Relaxed structures: InGa2As3

One point defect at a time was put into InGa2As3: Ga vacancy (site 1 of 4); Ga-on-As antisite (site 3 of 6). The perfect cell has 36 atoms. Its lattice was held, and the atoms relaxed.

A neutral Ga vacancy (site 1 of 4) in InGa2As3 (P3m1), 36-atom cell, spin-polarized, relaxed in r2SCAN (VASP):
{"group": "P31m", "cell": {"a": 7.095, "c": 20.343}, "sites": [["As", "1a", 0, 0, 0.2196], ["As", "1a", 0, 0, 0.5422], ["As", "1a", 0, 0, 0.8786], ["As", "2b", "1/3", "2/3", 0.2201], ["As", "2b", "1/3", "2/3", 0.5412], ["As", "2b", "1/3", "2/3", 0.8778], ["As", "3c", 0, 0.6662, 0.0383], ["As", "3c", 0, 0.6678, 0.3804], ["As", "3c", 0, 0.6787, 0.6958], ["Ga", "1a", 0, 0, 0.3407], ["Ga", "1a", 0, 0, 0.9986], ["Ga", "2b", "1/3", "2/3", 0.3416], ["Ga", "2b", "1/3", "2/3", 0.6634], ["Ga", "2b", "1/3", "2/3", 0.9982], ["Ga", "3c", 0, 0.6669, 0.5034], ["In", "3c", 0, 0.6663, 0.1683], ["In", "3c", 0, 0.6673, 0.8241]]}

A neutral Ga vacancy (site 1 of 4) in InGa2As3 (P3m1), 36-atom cell, spin-polarized, relaxed in PBE (GPAW) (doubtful):
{"group": "P31m", "cell": {"a": 7.207, "c": 20.641}, "sites": [["As", "1a", 0, 0, 0.2183], ["As", "1a", 0, 0, 0.551], ["As", "1a", 0, 0, 0.8775], ["As", "2b", "1/3", "2/3", 0.2194], ["As", "2b", "1/3", "2/3", 0.5411], ["As", "2b", "1/3", "2/3", 0.8764], ["As", "3c", 0, 0.6662, 0.0383], ["As", "3c", 0, 0.6684, 0.3808], ["As", "3c", 0, 0.687, 0.6951], ["Ga", "1a", 0, 0, 0.3405], ["Ga", "1a", 0, 0, 0.9983], ["Ga", "2b", "1/3", "2/3", 0.342], ["Ga", "2b", "1/3", "2/3", 0.6635], ["Ga", "2b", "1/3", "2/3", 0.9975], ["Ga", "3c", 0, 0.6741, 0.5046], ["In", "3c", 0, 0.6659, 0.1681], ["In", "3c", 0, 0.6675, 0.8232]]}

A neutral Ga-on-As antisite (site 3 of 6) in InGa2As3 (P3m1), 36-atom cell, spin-polarized, relaxed in r2SCAN (VASP):
{"group": "P31m", "cell": {"a": 7.095, "c": 20.343}, "sites": [["As", "1a", 0, 0, 0.2193], ["As", "1a", 0, 0, 0.8789], ["As", "2b", "1/3", "2/3", 0.2184], ["As", "2b", "1/3", "2/3", 0.5385], ["As", "2b", "1/3", "2/3", 0.8798], ["As", "3c", 0, 0.665, 0.6997], ["As", "3c", 0, 0.6651, 0.3786], ["As", "3c", 0, 0.667, 0.0387], ["Ga", "1a", 0, 0, 0.3401], ["Ga", "1a", 0, 0, 0.5385], ["Ga", "1a", 0, 0, 0.6614], ["Ga", "1a", 0, 0, 0.9994], ["Ga", "2b", "1/3", "2/3", 0.0003], ["Ga", "2b", "1/3", "2/3", 0.3391], ["Ga", "2b", "1/3", "2/3", 0.6597], ["Ga", "3c", 0, 0.6675, 0.5007], ["In", "3c", 0, 0.6656, 0.8293], ["In", "3c", 0, 0.6674, 0.1686]]}

A neutral Ga-on-As antisite (site 3 of 6) in InGa2As3 (P3m1), 36-atom cell, spin-polarized, relaxed in PBE (GPAW):
{"group": "P31m", "cell": {"a": 7.207, "c": 20.641}, "sites": [["As", "1a", 0, 0, 0.2182], ["As", "1a", 0, 0, 0.8785], ["As", "2b", "1/3", "2/3", 0.2172], ["As", "2b", "1/3", "2/3", 0.539], ["As", "2b", "1/3", "2/3", 0.8795], ["As", "3c", 0, 0.6649, 0.7005], ["As", "3c", 0, 0.665, 0.378], ["As", "3c", 0, 0.6671, 0.0389], ["Ga", "1a", 0, 0, 0.3397], ["Ga", "1a", 0, 0, 0.5392], ["Ga", "1a", 0, 0, 0.6624], ["Ga", "1a", 0, 0, 0.9997], ["Ga", "2b", "1/3", "2/3", 0.0007], ["Ga", "2b", "1/3", "2/3", 0.3386], ["Ga", "2b", "1/3", "2/3", 0.6606], ["Ga", "3c", 0, 0.6666, 0.5004], ["In", "3c", 0, 0.6654, 0.8297], ["In", "3c", 0, 0.6675, 0.1683]]}
